Relaxed structures: Sc2CuSi3

In Sc2CuSi3, one Cu atom in 6 was replaced by Zn or Pt. All runs used one cell of 36 atoms, in which the atoms and the lattice relaxed.

Sc2CuSi3 (Fmmm), relaxed in r2SCAN+SOC:
{"group": "Fmmm", "cell": {"a": 7.463, "b": 7.808, "c": 13.529}, "sites": [["Cu", "8i", 0, 0, 0.3331], ["Sc", "8f", 0.25, 0.25, 0.25], ["Sc", "8g", 0.243, 0, 0], ["Si", "8i", 0, 0, 0.1689], ["Si", "16m", 0, 0.244, 0.4154]]}

Sc2CuSi3 (Fmmm), relaxed in HSE06:
{"group": "Fmmm", "cell": {"a": 7.423, "b": 7.826, "c": 13.549}, "sites": [["Cu", "8i", 0, 0, 0.3331], ["Sc", "8f", 0.25, 0.25, 0.25], ["Sc", "8g", 0.2427, 0, 0], ["Si", "8i", 0, 0, 0.1683], ["Si", "16m", 0, 0.2443, 0.4156]]}

Zn substituting for Cu in Sc2CuSi3 (Fmmm), 1 in 6, relaxed in r2SCAN:
{"group": "Fmm2", "cell": {"a": 7.826, "b": 22.385, "c": 13.548}, "sites": [["Cu", "4a", 0, 0, 0], ["Cu", "8c", 0, 0.1665, 0.5002], ["Cu", "8c", 0, 0.1669, 0.1665], ["Sc", "8b", 0.25, 0.25, 0.0831], ["Sc", "8c", 0, 0.0814, 0.3332], ["Sc", "8c", 0, 0.0858, 0.8335], ["Sc", "8c", 0, 0.2476, 0.8335], ["Sc", "16e", 0.2495, 0.0835, 0.0833], ["Si", "4a", 0, 0, 0.163], ["Si", "4a", 0, 0, 0.4986], ["Si", "8c", 0, 0.1667, 0.0023], ["Si", "8c", 0, 0.1669, 0.6643], ["Si", "8d", 0.2422, 0, 0.9186], ["Si", "8d", 0.2498, 0, 0.2506], ["Si", "16e", 0.2439, 0.1668, 0.418], ["Si", "16e", 0.244, 0.1669, 0.2487], ["Zn", "4a", 0, 0, 0.6668]]}

Zn substituting for Cu in Sc2CuSi3 (Fmmm), 1 in 6, relaxed in PBEsol:
{"group": "Fmm2", "cell": {"a": 7.819, "b": 21.857, "c": 13.539}, "sites": [["Cu", "4a", 0, 0, 0], ["Cu", "8c", 0, 0.1665, 0.5002], ["Cu", "8c", 0, 0.1669, 0.1665], ["Sc", "8b", 0.25, 0.25, 0.083], ["Sc", "8c", 0, 0.0814, 0.3333], ["Sc", "8c", 0, 0.0857, 0.8334], ["Sc", "8c", 0, 0.2477, 0.8335], ["Sc", "16e", 0.2496, 0.0835, 0.0834], ["Si", "4a", 0, 0, 0.1629], ["Si", "4a", 0, 0, 0.4988], ["Si", "8c", 0, 0.1666, 0.0024], ["Si", "8c", 0, 0.1671, 0.6642], ["Si", "8d", 0.2422, 0, 0.9187], ["Si", "8d", 0.2499, 0, 0.2505], ["Si", "16e", 0.2439, 0.1668, 0.4181], ["Si", "16e", 0.244, 0.1669, 0.2486], ["Zn", "4a", 0, 0, 0.6668]]}

Zn substituting for Cu in Sc2CuSi3 (Fmmm), 1 in 6, relaxed in r2SCAN+SOC:
{"group": "Fmm2", "cell": {"a": 7.826, "b": 22.382, "c": 13.549}, "sites": [["Cu", "4a", 0, 0, 0.0001], ["Cu", "8c", 0, 0.1665, 0.5002], ["Cu", "8c", 0, 0.1669, 0.1665], ["Sc", "8b", 0.25, 0.25, 0.0831], ["Sc", "8c", 0, 0.0814, 0.3332], ["Sc", "8c", 0, 0.0858, 0.8334], ["Sc", "8c", 0, 0.2476, 0.8334], ["Sc", "16e", 0.2495, 0.0835, 0.0833], ["Si", "4a", 0, 0, 0.1631], ["Si", "4a", 0, 0, 0.4985], ["Si", "8c", 0, 0.1667, 0.0023], ["Si", "8c", 0, 0.167, 0.6644], ["Si", "8d", 0.2422, 0, 0.9186], ["Si", "8d", 0.2499, 0, 0.2506], ["Si", "16e", 0.2438, 0.1669, 0.418], ["Si", "16e", 0.2439, 0.1668, 0.2487], ["Zn", "4a", 0, 0, 0.6667]]}

Zn substituting for Cu in Sc2CuSi3 (Fmmm), 1 in 6, relaxed in HSE06:
{"group": "Fmm2", "cell": {"a": 7.843, "b": 22.268, "c": 13.571}, "sites": [["Cu", "4a", 0, 0, 0.0001], ["Cu", "8c", 0, 0.1665, 0.5002], ["Cu", "8c", 0, 0.167, 0.1665], ["Sc", "8b", 0.25, 0.25, 0.083], ["Sc", "8c", 0, 0.0813, 0.3333], ["Sc", "8c", 0, 0.0859, 0.8333], ["Sc", "8c", 0, 0.2475, 0.8335], ["Sc", "16e", 0.2495, 0.0836, 0.0833], ["Si", "4a", 0, 0, 0.1635], ["Si", "4a", 0, 0, 0.498], ["Si", "8c", 0, 0.1667, 0.0017], ["Si", "8c", 0, 0.1671, 0.665], ["Si", "8d", 0.2424, 0, 0.9185], ["Si", "8d", 0.2494, 0, 0.2508], ["Si", "16e", 0.2441, 0.1669, 0.4178], ["Si", "16e", 0.2442, 0.1669, 0.2489], ["Zn", "4a", 0, 0, 0.6668]]}

Pt substituting for Cu in Sc2CuSi3 (Fmmm), 1 in 6, relaxed in r2SCAN:
{"group": "Fmm2", "cell": {"a": 7.829, "b": 22.465, "c": 13.593}, "sites": [["Cu", "4a", 0, 0, 0.334], ["Cu", "8c", 0, 0.167, 0.4996], ["Cu", "8c", 0, 0.167, 0.8339], ["Pt", "4a", 0, 0, 0.9995], ["Sc", "8b", 0.25, 0.25, 0.417], ["Sc", "8c", 0, 0.0816, 0.6669], ["Sc", "8c", 0, 0.0863, 0.1675], ["Sc", "8c", 0, 0.2481, 0.1666], ["Sc", "16e", 0.2497, 0.0839, 0.4161], ["Si", "4a", 0, 0, 0.4975], ["Si", "4a", 0, 0, 0.8311], ["Si", "8c", 0, 0.1673, 0.3354], ["Si", "8c", 0, 0.1683, 0.9977], ["Si", "8d", 0.2433, 0, 0.2516], ["Si", "8d", 0.2493, 0, 0.5845], ["Si", "16e", 0.2439, 0.167, 0.7511], ["Si", "16e", 0.2443, 0.1663, 0.5819]]}

Pt substituting for Cu in Sc2CuSi3 (Fmmm), 1 in 6, relaxed in PBEsol:
{"group": "Fmm2", "cell": {"a": 7.829, "b": 21.908, "c": 13.583}, "sites": [["Cu", "4a", 0, 0, 0.6663], ["Cu", "8c", 0, 0.1671, 0.5002], ["Cu", "8c", 0, 0.1672, 0.1663], ["Pt", "4a", 0, 0, 0.0002], ["Sc", "8b", 0.25, 0.25, 0.0827], ["Sc", "8c", 0, 0.0817, 0.3331], ["Sc", "8c", 0, 0.0862, 0.832], ["Sc", "8c", 0, 0.2481, 0.8336], ["Sc", "16e", 0.2489, 0.084, 0.5843], ["Si", "4a", 0, 0, 0.1687], ["Si", "4a", 0, 0, 0.5031], ["Si", "8c", 0, 0.1675, 0.6643], ["Si", "8c", 0, 0.1679, 0.0025], ["Si", "8d", 0.2432, 0, 0.7482], ["Si", "8d", 0.2488, 0, 0.4155], ["Si", "16e", 0.2442, 0.1671, 0.2488], ["Si", "16e", 0.2445, 0.1662, 0.4181]]}

Pt substituting for Cu in Sc2CuSi3 (Fmmm), 1 in 6, relaxed in r2SCAN+SOC:
{"group": "Fmm2", "cell": {"a": 7.828, "b": 22.469, "c": 13.591}, "sites": [["Cu", "4a", 0, 0, 0.334], ["Cu", "8c", 0, 0.167, 0.4995], ["Cu", "8c", 0, 0.167, 0.8339], ["Pt", "4a", 0, 0, 0.9994], ["Sc", "8b", 0.25, 0.25, 0.4169], ["Sc", "8c", 0, 0.0816, 0.6669], ["Sc", "8c", 0, 0.0862, 0.1673], ["Sc", "8c", 0, 0.2481, 0.1666], ["Sc", "16e", 0.2499, 0.0838, 0.9162], ["Si", "4a", 0, 0, 0.4975], ["Si", "4a", 0, 0, 0.8312], ["Si", "8c", 0, 0.1672, 0.3354], ["Si", "8c", 0, 0.1684, 0.9977], ["Si", "8d", 0.2432, 0, 0.2516], ["Si", "8d", 0.2494, 0, 0.5845], ["Si", "16e", 0.2439, 0.1669, 0.7511], ["Si", "16e", 0.2442, 0.1663, 0.5819]]}

Pt substituting for Cu in Sc2CuSi3 (Fmmm), 1 in 6, relaxed in HSE06:
{"group": "Fmm2", "cell": {"a": 7.843, "b": 22.344, "c": 13.612}, "sites": [["Cu", "4a", 0, 0, 0.3339], ["Cu", "8c", 0, 0.167, 0.4996], ["Cu", "8c", 0, 0.1671, 0.8338], ["Pt", "4a", 0, 0, 0.9997], ["Sc", "8b", 0.25, 0.25, 0.417], ["Sc", "8c", 0, 0.0816, 0.667], ["Sc", "8c", 0, 0.0863, 0.1671], ["Sc", "8c", 0, 0.2481, 0.1665], ["Sc", "16e", 0.2495, 0.0838, 0.9162], ["Si", "4a", 0, 0, 0.4981], ["Si", "4a", 0, 0, 0.8313], ["Si", "8c", 0, 0.1672, 0.3349], ["Si", "8c", 0, 0.1684, 0.9981], ["Si", "8d", 0.2439, 0, 0.2514], ["Si", "8d", 0.2497, 0, 0.5846], ["Si", "16e", 0.2443, 0.1669, 0.7509], ["Si", "16e", 0.2447, 0.1663, 0.5821]]}
